Relaxed structures: InVP2Br2

The amount of Si in InVP2Br2 was varied, by putting it in place of one P atom in cells of 24 and 12 atoms. In each cell the atoms and the lattice relaxed.

Si substituting for P in InVP2Br2 (P-6m2), 12.5% Si, relaxed in PBE+D3(BJ) (GPAW):
{"group": "P3m1", "cell": {"a": 7.342, "c": 11.73}, "sites": [["Br", "1b", "1/3", "2/3", 0.337], ["Br", "1b", "1/3", "2/3", 0.6662], ["Br", "3d", 0.331, 0.1655, 0.6741], ["Br", "3d", 0.334, 0.167, 0.3277], ["In", "1a", 0, 0, 0.4971], ["In", "3d", 0.504, 0.008, 0.5015], ["P", "1a", 0, 0, 0.0916], ["P", "3d", 0.0052, 0.5026, 0.0962], ["P", "3d", 0.5008, 0.0016, 0.9047], ["Si", "1a", 0, 0, 0.8909], ["V", "1b", "1/3", "2/3", 0.9975], ["V", "3d", 0.334, 0.167, 0.0025]]}

Si substituting for P in InVP2Br2 (P-6m2), 25% Si, relaxed in PBE+D3(BJ) (GPAW):
12
Lattice="3.1794 0 -1.8356 -3.1794 0 -1.8356 0 23.4592 0" pbc="T T T"
P -1.06 1.107 -1.836
In -1.06 5.891 -1.836
Si -1.06 10.485 -1.836
P -1.06 12.851 -1.836
In -1.06 17.576 -1.836
P -1.06 22.325 -1.836
Br 0 3.887 0
Br 0 7.946 0
V 0 11.804 0
Br 0 15.586 0
Br 0 19.579 0
V 0 23.447 0
